Relaxed structures: CoCu4

The amount of Ni in CoCu4 was varied, by putting it in place of one Cu atom (next to 2 Co and 10 Cu) in cells of 30, 15 and 10 atoms. In each cell the atoms and the lattice relaxed.

Ni substituting for Cu (next to 2 Co and 10 Cu) in CoCu4 (C2/m), 4.17% Ni, spin-polarized, relaxed in PBEsol:
30
Lattice="-1.1685 3.7044 -5.3998 -1.1685 -3.7044 -5.3998 -8.321 0 -0.0525" pbc="T T T"
Cu -7.61 0 -10.289
Cu -9.88 0 -9.223
Co -7.989 -1.234 -8.14
Co -3.83 0 -8.107
Co -7.989 1.234 -8.14
Cu -6.102 -2.47 -7.056
Cu -6.101 0 -7.06
Cu -6.102 2.47 -7.056
Cu -1.938 -1.233 -7.027
Cu -1.938 1.233 -7.027
Cu -8.358 -2.47 -5.997
Cu -4.199 -1.239 -5.969
Cu -8.357 0 -5.996
Cu -4.199 1.239 -5.969
Cu -8.358 2.47 -5.997
Cu -2.31 -2.475 -4.858
Cu -6.463 -1.235 -4.879
Cu -6.463 1.235 -4.879
Cu -2.31 2.475 -4.858
Cu -2.303 0 -4.843
Cu -4.55 -2.474 -3.806
Cu -8.721 -1.238 -3.819
Cu -4.557 0 -3.793
Cu -8.721 1.238 -3.819
Cu -4.55 2.474 -3.806
Co -2.67 -1.24 -2.694
Co -6.83 0 -2.739
Co -2.67 1.24 -2.694
Cu -0.779 0 -1.63
Ni -3.022 0 -0.61

Ni substituting for Cu (next to 2 Co and 10 Cu) in CoCu4 (C2/m), 8.33% Ni, spin-polarized, relaxed in PBEsol:
15
Lattice="-4.1624 -3.7075 -0.0192 -4.1624 3.7075 -0.0192 3.0024 0 -5.3572" pbc="T T T"
Cu -2.305 -2.478 -4.835
Cu -2.277 0 -4.83
Cu -2.305 2.478 -4.835
Cu -0.391 -1.234 -3.763
Cu -4.55 0 -3.773
Cu -0.391 1.234 -3.763
Co -2.663 -1.242 -2.68
Co -6.826 0 -2.711
Co -2.663 1.242 -2.68
Cu -4.928 -1.233 -1.637
Cu -0.773 0 -1.625
Cu -4.928 1.233 -1.637
Cu -3.031 -2.468 -0.559
Ni -3.02 0 -0.602
Cu -3.031 2.468 -0.559

Ni substituting for Cu (next to 2 Co and 10 Cu) in CoCu4 (C2/m), 12.5% Ni, spin-polarized, relaxed in PBEsol:
10
Lattice="-4.1541 1.2333 -0.0243 0.0012 4.9374 -0.0008 -1.1644 -1.2338 -5.3786" pbc="T T T"
Cu -2.309 -0.004 -4.829
Cu -2.287 2.473 -4.847
Cu -4.544 2.473 -3.792
Cu -4.55 4.932 -3.787
Co -2.66 1.239 -2.682
Co -2.662 3.698 -2.679
Cu -0.769 0 -1.622
Cu -0.764 2.469 -1.618
Cu -3.027 2.468 -0.559
Ni -3.014 4.938 -0.603
